Relaxed structures: Ti5Ir6Zn

One point defect at a time was put into Ti5Ir6Zn: Zn-on-Ti antisite (site 3 of 3); Zn-on-Ir antisite (next to 4 Ir, 6 Ti and 2 Zn). The perfect cell has 24 atoms. Its lattice was held, and the atoms relaxed.

Ti5Ir6Zn (C2/m), relaxed in r2SCAN:
{"group": "C2/m", "cell": {"a": 7.979, "b": 12.423, "c": 4.148, "beta": 121.33}, "sites": [["Ir", "4i", 0.2457, 0.5, 0.246], ["Ir", "8j", 0.2461, 0.3319, 0.7462], ["Ti", "2a", 0, 0, 0], ["Ti", "4g", 0, 0.335, 0], ["Ti", "4h", 0, 0.1623, 0.5], ["Zn", "2d", 0, 0.5, 0.5]]}

Ti5Ir6Zn (C2/m), relaxed in PBEsol:
{"group": "C2/m", "cell": {"a": 7.947, "b": 12.34, "c": 4.118, "beta": 121.21}, "sites": [["Ir", "4i", 0.247, 0.5, 0.2472], ["Ir", "8j", 0.2472, 0.3321, 0.7472], ["Ti", "2a", 0, 0, 0], ["Ti", "4g", 0, 0.3358, 0], ["Ti", "4h", 0, 0.163, 0.5], ["Zn", "2d", 0, 0.5, 0.5]]}

Ti5Ir6Zn (C2/m), relaxed in r2SCAN+D3(BJ):
{"group": "C2/m", "cell": {"a": 7.938, "b": 12.364, "c": 4.13, "beta": 121.35}, "sites": [["Ir", "4i", 0.2448, 0.5, 0.2451], ["Ir", "8j", 0.2458, 0.332, 0.7458], ["Ti", "2a", 0, 0, 0], ["Ti", "4g", 0, 0.3347, 0], ["Ti", "4h", 0, 0.1619, 0.5], ["Zn", "2d", 0, 0.5, 0.5]]}

A neutral Zn-on-Ti antisite (site 3 of 3) in Ti5Ir6Zn (C2/m), 24-atom cell, relaxed in r2SCAN:
24
Lattice="-2.0742 -3.4081 -6.2115 2.0742 3.4081 -6.2115 4.1484 -6.8162 0" pbc="T T T"
Ti 2.064 -3.368 -10.482
Ir 4.167 -5.091 -10.326
Ir 0.021 -1.706 -10.331
Ir 2.07 -5.014 -8.295
Ti 0 -3.408 -8.313
Ti 4.148 -3.408 -8.297
Ir 2.07 -1.759 -8.294
Ti 4.08 -6.816 -8.228
Zn 2.074 0 -6.256
Zn 2.074 -6.816 -6.238
Ir 4.16 -5.105 -6.238
Ir -0.007 -4.992 -6.218
Ir 0.007 -1.824 -6.218
Ir 4.137 -1.711 -6.238
Ti 2.148 -3.433 -6.132
Ti 6.149 -3.383 -6.132
Ti 0.01 -0.04 -4.271
Ir 2.056 -5.133 -4.114
Ti 0 -3.408 -4.058
Zn 4.148 -3.408 -4.093
Ir 2.053 -1.702 -4.119
Ir 4.153 -5.21 -2.084
Ir 0.004 -1.649 -2.082
Ti 2.143 -3.409 -2.016

A neutral Zn-on-Ti antisite (site 3 of 3) in Ti5Ir6Zn (C2/m), 24-atom cell, relaxed in PBEsol:
24
Lattice="-2.059 -3.3982 -6.1701 2.059 3.3982 -6.1701 4.118 -6.7963 0" pbc="T T T"
Ti 4.055 -6.772 -12.253
Ti 2.055 -3.364 -10.41
Ir 4.132 -5.071 -10.26
Ir 0.018 -1.714 -10.267
Ti 0 -3.398 -8.252
Ti 4.06 -6.796 -8.183
Ir 2.055 -5.008 -8.239
Ti 4.118 -3.398 -8.229
Ir 2.055 -1.76 -8.236
Zn 2.059 -6.796 -6.204
Ir 4.13 -5.087 -6.193
Ir -0.005 -4.992 -6.178
Ir 0.005 -1.804 -6.178
Ir 4.106 -1.709 -6.193
Zn 2.059 0 -6.219
Ti 2.122 -3.423 -6.083
Ti 0.004 -0.034 -4.24
Ir 2.045 -5.124 -4.09
Zn 4.118 -3.398 -4.067
Ir 2.041 -1.684 -4.097
Ti 0 -3.398 -4.035
Ir 4.122 -5.187 -2.069
Ir 0.004 -1.638 -2.066
Ti 2.117 -3.399 -2.013

A neutral Zn-on-Ti antisite (site 3 of 3) in Ti5Ir6Zn (C2/m), 24-atom cell, relaxed in r2SCAN+D3(BJ):
24
Lattice="-2.0649 -3.3893 -6.1822 2.0649 3.3893 -6.1822 4.1298 -6.7785 0" pbc="T T T"
Ti 2.056 -3.353 -10.43
Ir 4.146 -5.06 -10.279
Ir 0.019 -1.699 -10.284
Ir 2.061 -4.993 -8.256
Ti 0 -3.389 -8.272
Ti 4.13 -3.389 -8.253
Ir 2.061 -1.748 -8.253
Ti 4.064 -6.779 -8.193
Zn 2.065 -6.779 -6.21
Ir 4.142 -5.08 -6.208
Ir -0.007 -4.97 -6.189
Ir 0.007 -1.808 -6.189
Ir 4.118 -1.698 -6.208
Zn 2.065 0 -6.227
Ti 2.138 -3.415 -6.102
Ti 6.122 -3.364 -6.102
Ti 0.009 -0.036 -4.248
Ir 2.049 -5.108 -4.097
Zn 4.13 -3.389 -4.076
Ir 2.045 -1.69 -4.102
Ti 0 -3.389 -4.042
Ir 4.134 -5.175 -2.073
Ir 0.004 -1.641 -2.071
Ti 2.131 -3.389 -2.01

A neutral Zn-on-Ir antisite (next to 4 Ir, 6 Ti and 2 Zn) in Ti5Ir6Zn (C2/m), 24-atom cell, relaxed in r2SCAN:
24
Lattice="-2.0742 -3.4081 -6.2115 2.0742 3.4081 -6.2115 4.1484 -6.8162 0" pbc="T T T"
Ir 4.149 -5.145 -10.313
Ti 2.086 -3.427 -10.315
Ir 0.012 -1.633 -10.34
Ir 2.059 -5.156 -8.294
Ir 2.073 -1.631 -8.3
Ti 4.135 -6.823 -8.241
Ti 0.037 -3.4 -8.247
Ti 4.104 -3.406 -8.188
Zn 2.077 -6.869 -6.211
Zn 0.027 -5.212 -6.211
Ir 4.131 -5.19 -6.211
Ti 2.105 -3.402 -6.211
Ti 6.192 -3.381 -6.211
Ir 0.018 -1.76 -6.211
Ir 4.131 -1.609 -6.211
Zn 2.083 0.051 -6.211
Ti 4.135 -6.823 -4.182
Ti 0.037 -3.4 -4.176
Ti 4.104 -3.406 -4.235
Ir 2.059 -5.156 -4.129
Ir 2.073 -1.631 -4.123
Ir 4.149 -5.145 -2.11
Ti 2.086 -3.427 -2.108
Ir 0.012 -1.633 -2.083

A neutral Zn-on-Ir antisite (next to 4 Ir, 6 Ti and 2 Zn) in Ti5Ir6Zn (C2/m), 24-atom cell, relaxed in PBEsol:
24
Lattice="-2.059 -3.3982 -6.1701 2.059 3.3982 -6.1701 4.118 -6.7963 0" pbc="T T T"
Ir 4.122 -5.104 -10.252
Ir 0.01 -1.666 -10.272
Ti 2.071 -3.424 -10.248
Ti 4.106 -6.801 -8.194
Ir 2.045 -5.114 -8.235
Ti 0.013 -3.389 -8.187
Ir 2.057 -1.649 -8.242
Ti 4.102 -3.396 -8.137
Zn 2.058 -6.823 -6.17
Zn 0.011 -5.192 -6.17
Ir 4.109 -5.167 -6.17
Ti 2.083 -3.394 -6.17
Ti 6.15 -3.378 -6.17
Ir 0.013 -1.731 -6.17
Ir 4.108 -1.615 -6.17
Zn 2.066 0.033 -6.17
Ti 0.013 -3.389 -4.153
Ti 4.102 -3.396 -4.203
Ti 4.106 -6.801 -4.146
Ir 2.045 -5.114 -4.105
Ir 2.057 -1.649 -4.098
Ir 4.122 -5.104 -2.089
Ti 2.071 -3.424 -2.092
Ir 0.01 -1.666 -2.068

A neutral Zn-on-Ir antisite (next to 4 Ir, 6 Ti and 2 Zn) in Ti5Ir6Zn (C2/m), 24-atom cell, relaxed in r2SCAN+D3(BJ):
24
Lattice="-2.0649 -3.3893 -6.1822 2.0649 3.3893 -6.1822 4.1298 -6.7785 0" pbc="T T T"
Ir 4.132 -5.115 -10.266
Ti 2.076 -3.406 -10.265
Ir 0.013 -1.627 -10.293
Ir 2.05 -5.135 -8.254
Ir 2.064 -1.618 -8.258
Ti 4.117 -6.786 -8.206
Ti 0.042 -3.38 -8.203
Ti 4.081 -3.389 -8.143
Zn 2.065 -6.828 -6.182
Zn 0.026 -5.186 -6.182
Ir 4.114 -5.166 -6.182
Ti 2.092 -3.387 -6.182
Ti 6.166 -3.364 -6.182
Ir 0.018 -1.737 -6.182
Ir 4.113 -1.596 -6.182
Zn 2.077 0.055 -6.182
Ti 4.117 -6.786 -4.158
Ti 0.042 -3.38 -4.162
Ti 4.081 -3.389 -4.222
Ir 2.05 -5.135 -4.111
Ir 2.064 -1.618 -4.106
Ir 4.132 -5.115 -2.098
Ti 2.076 -3.406 -2.1
Ir 0.013 -1.627 -2.071
